Relaxed structures: Sn

Biaxial strain was applied to pure Sn in the (0001) plane. Positive strain is tensile. The atoms and the rest of the lattice relaxed, so that the only stress is the imposed one.

Sn (P63/mmc), relaxed in HSE06 (VASP):
{"group": "P6_3/mmc", "cell": {"a": 4.621, "c": 7.61}, "sites": [["Sn", "4f", "1/3", "2/3", 0.0629]]}

Sn (P63/mmc), relaxed in WC (SIESTA):
{"group": "P6_3/mmc", "cell": {"a": 4.637, "c": 7.618}, "sites": [["Sn", "4f", "1/3", "2/3", 0.0626]]}

Sn (P63/mmc), -0.5% biaxial strain in the (0001) plane, relaxed in r2SCAN (VASP):
{"group": "P6_3/mmc", "cell": {"a": 4.607, "c": 7.642}, "sites": [["Sn", "4f", "1/3", "2/3", 0.0634]]}

Sn (P63/mmc), -0.5% biaxial strain in the (0001) plane, relaxed in PBEsol (Quantum ESPRESSO):
{"group": "P6_3/mmc", "cell": {"a": 4.581, "c": 7.584}, "sites": [["Sn", "4f", "1/3", "2/3", 0.0633]]}

Sn (P63/mmc), -0.5% biaxial strain in the (0001) plane, relaxed in vdW-DF2 (VASP):
{"group": "P6_3/mmc", "cell": {"a": 4.817, "c": 7.993}, "sites": [["Sn", "4f", "1/3", "2/3", 0.0632]]}

Sn (P63/mmc), -0.5% biaxial strain in the (0001) plane, relaxed in HSE06 (VASP):
{"group": "P6_3/mmc", "cell": {"a": 4.598, "c": 7.625}, "sites": [["Sn", "4f", "1/3", "2/3", 0.0634]]}

Sn (P63/mmc), -0.5% biaxial strain in the (0001) plane, relaxed in WC (SIESTA):
{"group": "P6_3/mmc", "cell": {"a": 4.614, "c": 7.636}, "sites": [["Sn", "4f", "1/3", "2/3", 0.0633]]}

Sn (P63/mmc), -1% biaxial strain in the (0001) plane, relaxed in r2SCAN (VASP):
{"group": "P6_3/mmc", "cell": {"a": 4.584, "c": 7.659}, "sites": [["Sn", "4f", "1/3", "2/3", 0.064]]}

Sn (P63/mmc), -1% biaxial strain in the (0001) plane, relaxed in PBEsol (Quantum ESPRESSO):
{"group": "P6_3/mmc", "cell": {"a": 4.558, "c": 7.602}, "sites": [["Sn", "4f", "1/3", "2/3", 0.0639]]}

Sn (P63/mmc), -1% biaxial strain in the (0001) plane, relaxed in vdW-DF2 (VASP):
{"group": "P6_3/mmc", "cell": {"a": 4.793, "c": 8.008}, "sites": [["Sn", "4f", "1/3", "2/3", 0.0637]]}

Sn (P63/mmc), -1% biaxial strain in the (0001) plane, relaxed in HSE06 (VASP):
{"group": "P6_3/mmc", "cell": {"a": 4.575, "c": 7.64}, "sites": [["Sn", "4f", "1/3", "2/3", 0.064]]}

Sn (P63/mmc), -1% biaxial strain in the (0001) plane, relaxed in WC (SIESTA):
{"group": "P6_3/mmc", "cell": {"a": 4.591, "c": 7.656}, "sites": [["Sn", "4f", "1/3", "2/3", 0.0639]]}

Sn (P63/mmc), -1.5% biaxial strain in the (0001) plane, relaxed in r2SCAN (VASP):
{"group": "P6_3/mmc", "cell": {"a": 4.56, "c": 7.676}, "sites": [["Sn", "4f", "1/3", "2/3", 0.0646]]}

Sn (P63/mmc), -1.5% biaxial strain in the (0001) plane, relaxed in PBEsol (Quantum ESPRESSO):
{"group": "P6_3/mmc", "cell": {"a": 4.535, "c": 7.623}, "sites": [["Sn", "4f", "1/3", "2/3", 0.0646]]}

Sn (P63/mmc), -1.5% biaxial strain in the (0001) plane, relaxed in vdW-DF2 (VASP):
{"group": "P6_3/mmc", "cell": {"a": 4.768, "c": 8.024}, "sites": [["Sn", "4f", "1/3", "2/3", 0.0643]]}

Sn (P63/mmc), -1.5% biaxial strain in the (0001) plane, relaxed in HSE06 (VASP):
{"group": "P6_3/mmc", "cell": {"a": 4.551, "c": 7.656}, "sites": [["Sn", "4f", "1/3", "2/3", 0.0645]]}

Sn (P63/mmc), -1.5% biaxial strain in the (0001) plane, relaxed in WC (SIESTA):
{"group": "P6_3/mmc", "cell": {"a": 4.568, "c": 7.676}, "sites": [["Sn", "4f", "1/3", "2/3", 0.0645]]}

Sn (P63/mmc), -1.5% biaxial strain in the (0001) plane, other dimensions held, relaxed in r2SCAN (VASP):
{"group": "P6_3/mmc", "cell": {"a": 4.56, "c": 7.626}, "sites": [["Sn", "4f", "1/3", "2/3", 0.0641]]}

Sn (P63/mmc), -1.5% biaxial strain in the (0001) plane, other dimensions held, relaxed in PBEsol (Quantum ESPRESSO):
{"group": "P6_3/mmc", "cell": {"a": 4.535, "c": 7.566}, "sites": [["Sn", "4f", "1/3", "2/3", 0.064]]}

Sn (P63/mmc), -1.5% biaxial strain in the (0001) plane, other dimensions held, relaxed in vdW-DF2 (VASP):
{"group": "P6_3/mmc", "cell": {"a": 4.768, "c": 7.979}, "sites": [["Sn", "4f", "1/3", "2/3", 0.0639]]}

Sn (P63/mmc), -1.5% biaxial strain in the (0001) plane, other dimensions held, relaxed in HSE06 (VASP):
{"group": "P6_3/mmc", "cell": {"a": 4.551, "c": 7.61}, "sites": [["Sn", "4f", "1/3", "2/3", 0.0641]]}

Sn (P63/mmc), -1.5% biaxial strain in the (0001) plane, other dimensions held, relaxed in WC (SIESTA):
{"group": "P6_3/mmc", "cell": {"a": 4.568, "c": 7.618}, "sites": [["Sn", "4f", "1/3", "2/3", 0.0639]]}
